Computed properties of CoAg4Cu3 (P3m1)

The starting structure is that of Ag (P6_3/mmc), with 3/8 of the Ag replaced by Cu and 1/8 of the Ag replaced by Co in one ordered arrangement.

The geometry is from r2SCAN (VASP, 500 eV cutoff) under symmetry constraints. Values from PBEsol (VASP) and the machine-learned potential MACE-MPA-0 follow a separate relaxation.

Computing times, on virtual CPUs of a shared Intel Xeon server
Method | k-points | One run
r2SCAN (VASP) | 15×15×2 | not given
PBEsol (VASP) | 15×15×2 | not given
SCAN+rVV10 (VASP) | 15×15×2 | not given
MACE-MPA-0 | n/a | under 1 s on 1 CPU
PBEsol+DMFT (w2dynamics) | 14×14×2 | 4.3 min on 16 CPUs
One run is the wall time to compute the 8-atom cell from scratch, at fixed geometry with those k-points, plus any analysis of its bands, orbitals and charges, which differs between methods. DMFT's k-points and times are for primitive cells, which can have fewer atoms, and one run covers its bands and all the iterations of its loop.

r2SCAN tends to overstate a metal's moments. The spins were started parallel, and another order may lie lower. The k-mesh alone can make changes of about 3% in the density of states, so its trend here is hardly resolved.

The crystal is trigonal (P3m1). Its primitive cell in JSON:
{"lattice_angstrom": [[1.3747, 0.0, 2.381], [-2.7493, 0.0, 0.0], [0.0, -17.7816, 0.0]], "species": ["Co", "Cu", "Cu", "Cu", "Ag", "Ag", "Ag", "Ag"], "fractional": [[0.0, 0.0, 0.7579], [0.0, 0.0, 0.0095], [0.3333, 0.6667, 0.1174], [0.6667, 0.3333, 0.3663], [0.0, 0.0, 0.2421], [0.0, 0.0, 0.4907], [0.3333, 0.6667, 0.6316], [0.6667, 0.3333, 0.8844]]}

Property | r2SCAN | PBEsol | MACE-MPA-0
Formation energy (eV/atom) | 0.203 | 0.201 | 0.206
Spin moment per atom (μB) | 0.24 | 0.21 | n/a
Volume per atom (Å³) | 14.55 | 14.08 | 15.12
Bulk modulus (GPa) | n/a | n/a | 106

It has no band gap in r2SCAN. Dynamical mean-field theory (PBEsol+DMFT in w2dynamics; U = 7.3 eV and J = 0.88 eV on Co d) describes the paramagnet at 600 K. Such results depend on U and J. The paramagnet is a metal whose quasiparticles are damped, so its mass enhancement is rough. It has a mass enhancement of 6.8 and unscreened d moments of up to 1.6 μB.

At 0 K, MACE-MPA-0 finds it unstable, with imaginary vibration in a supercell of 32 atoms (down to 86i cm⁻¹). In r2SCAN it is unstable against its elements.